Orthorhombic Sm2Co5B2C2 from first principles

The starting structure is that of Sc2Os5B4 (Pbam), with Sc replaced by Sm, Os replaced by Co, and the B on one of its sites replaced by C.

VASP relaxed the atoms and the lattice in PBE, with PBE PAW potentials (B, C, Co, Sm_3), a 520 eV cutoff, Gaussian smearing of 0.1 eV and 3×3×9 k-points along the computed cell's own vectors. The spins are collinear and spin–orbit coupling is left out, so no moment has an orbital part. An atom's moment is the part within a sphere round it, so the atoms' moments needn't add up to the cell's.

Computing times, on virtual CPUs of a shared server
Method | k-points | Work | Runs | Total CPU time
PBE (VASP) | 3×3×9 | 1 cell of 22 atoms, relaxed | 6 | 2.5 h
A total includes any relaxation, mostly from another method's geometry, and further runs for band edges, spin states, other properties or references, whose cells and meshes can differ.

A machine-learned potential finds that the relaxed structure, once disturbed, distorts and gains about 246 meV per atom or more. The atoms moved far, or the cell changed much in shape, as it relaxed. So its bonds may not be those of the starting structure. The 4f electrons of Sm are frozen in the core, as in Sm³⁺, so no computed moment includes theirs. By Hund's rules the free ion has 0.71 μB, from spin and orbit together, and a crystal's field can lower that. The PBE formation energy is against the pure elements, each relaxed by the same method, and has no fitted corrections. In a test on known compounds, such values lay typically 0.05 eV per atom from measured enthalpies, and over 0.18 in one case of ten. It doesn't show whether the crystal is stable against other compounds.

Property | Method and value
Net spin moment of the 22-atom cell, without the 4f electrons of Sm | PBE gives 0.00 μB
Formation energy | PBE gives 0.006 eV/atom
Volume | PBE gives 11.15 Å³ per atom

In PBE the state given has no atom with a moment of 0.1 μB or more, and no gap or one of under 0.1 eV. Its spins started with sizes of 2.5 μB on Co. The crystal was first relaxed from a start with parallel spins, and two other patterns of signs were then tried at that geometry. Both ended with much the same moments as the first. An order that wasn't tried may lie lower. The relaxation kept the symmetry of the atoms and their starting spins. Any distortions of under 0.02 Å were then averaged out.

The crystal is orthorhombic (Pbam). Its 22-atom cell in extended XYZ format, in Å:
22
Lattice="8.557 0 0 0 9.4179 0 0 0 3.043" pbc="T T T"
B 5.093 1.187 1.522
B 3.464 8.231 1.522
B 0.815 3.522 1.522
B 7.742 5.896 1.522
C 3.93 4.066 1.522
C 4.627 5.352 1.522
C 8.208 0.643 1.522
C 0.349 8.775 1.522
Co 6.605 1.036 0
Co 1.952 8.382 0
Co 2.326 3.673 0
Co 6.231 5.745 0
Co 4.423 2.547 0
Co 4.134 6.871 0
Co 0.145 2.162 0
Co 8.412 7.256 0
Co 4.278 0 0
Co 0 4.709 0
Sm 6.575 3.419 1.522
Sm 1.982 5.998 1.522
Sm 2.297 1.289 1.522
Sm 6.26 8.128 1.522

Spin moments in μB, without the 4f electrons of Sm, in the same order of atoms:
PBE: 0.00 0.00 0.00 0.00 0.00 0.00 0.00 0.00 0.00 0.00 0.00 0.00 0.00 0.00 0.00 0.00 0.00 0.00 0.00 0.00 0.00 0.00